MgMn4Sn (F-43m)

This crystal was built from MgCu4Sn (F-43m) by replacing Cu by Mn.

How was it computed?
Structure relaxed by r2SCAN in our DFT code. Relaxed separately: the hybrid HSE06 (our DFT code) and PBEsol (our DFT code).

Computing times, on virtual CPUs of a shared AMD EPYC server
Method | k-points | One run
r2SCAN (our DFT code) | 10×10×10 | 33 s on 1 CPU
PBEsol (our DFT code) | 10×10×10 | 18 s on 1 CPU
rSCAN (VASP) | 10×10×10 | not given
OFR2 (VASP) | 10×10×10 | not given
HISS+SOC (our DFT code) | 8×8×8 | 3 min on 16 CPUs
HSE06 (our DFT code) | 8×8×8 | 38 s on 6 CPUs
RPA@r2SCAN (VASP) | n/a | not given
One run is the wall time to compute the 6-atom cell from scratch, at fixed geometry with those k-points, plus any analysis of its bands, orbitals and charges, which differs between methods. The RPA's time for a cell covers about twenty starts of its program, on the primitive cell and several k-meshes, which count as one run.

The properties listed below are for a state with no moment on Mn. Bulk MgMn4Sn was computed without spin, since parallel spins gain little or nothing in it. At its relaxed geometry under PBEsol, an antiparallel start keeps its moments and ends about 10 meV per magnetic atom lower, which may be the k-mesh's error, so whether it is magnetic is left open. The formation energy's elemental references include antiferromagnetic fcc Mn. HSE06 tends to make a metal's bands too wide and its moments too large, so a GGA is often nearer to measurement. The density of states is a broadened average over interpolated bands, and can be 20% or more from the value at the Fermi level itself. A review of the runs doubts the formation energy from r2SCAN (our DFT code) and rSCAN (VASP), as a missing or small moment may come from starting with too little spin, or none.

Where are the atoms?
data_MgMn4Sn
_symmetry_space_group_name_H-M 'F-43m'
_symmetry_Int_Tables_number 216
_cell_length_a 6.803
_cell_length_b 6.803
_cell_length_c 6.803
_cell_angle_alpha 90
_cell_angle_beta 90
_cell_angle_gamma 90
loop_
_atom_site_label
_atom_site_fract_x
_atom_site_fract_y
_atom_site_fract_z
Mg1 0 0 0
Mn1 0.1252 0.1252 0.6252
Sn1 0.25 0.25 0.25

What is known of its stability?
At 0 K, r2SCAN finds no imaginary vibration at the zone centre, though HSE06 finds it unstable, with imaginary vibration at the zone centre (down to 341i cm⁻¹). In r2SCAN it is unstable against its elements. The RPA's numerical error is about 5 meV per atom in a crystal with a clear gap and 15 in one without, or at times three times that, so it doesn't resolve smaller differences. Its formation energies count from magnetic elements whose own energies can be 0.1 to 0.2 eV per atom off. In RPA@r2SCAN (VASP), at the r2SCAN geometry, this crystal's formation energy from the elements is 0.135 eV/atom.

What does the calculation predict?
Formation energy (eV/atom): r2SCAN gives 0.530, PBEsol gives 0.177
Volume per atom (Å³): r2SCAN gives 13.12, HSE06 gives 12.98, PBEsol gives 12.96
Bulk modulus (GPa): PBEsol gives 190
Density of states at E_F (states/eV per atom): r2SCAN gives 1.17, HSE06 gives 0.72, PBEsol gives 1.29
Shear modulus (GPa): PBEsol gives 72
Debye temperature from elasticity (K): PBEsol gives 434

It has no band gap in r2SCAN, and the states at the Fermi level are mainly Mn d. It has none in HISS+SOC or HSE06 either. The machine-learned potential MACE-MPA-0 disagrees on the volume per atom, giving 14.41 Å³.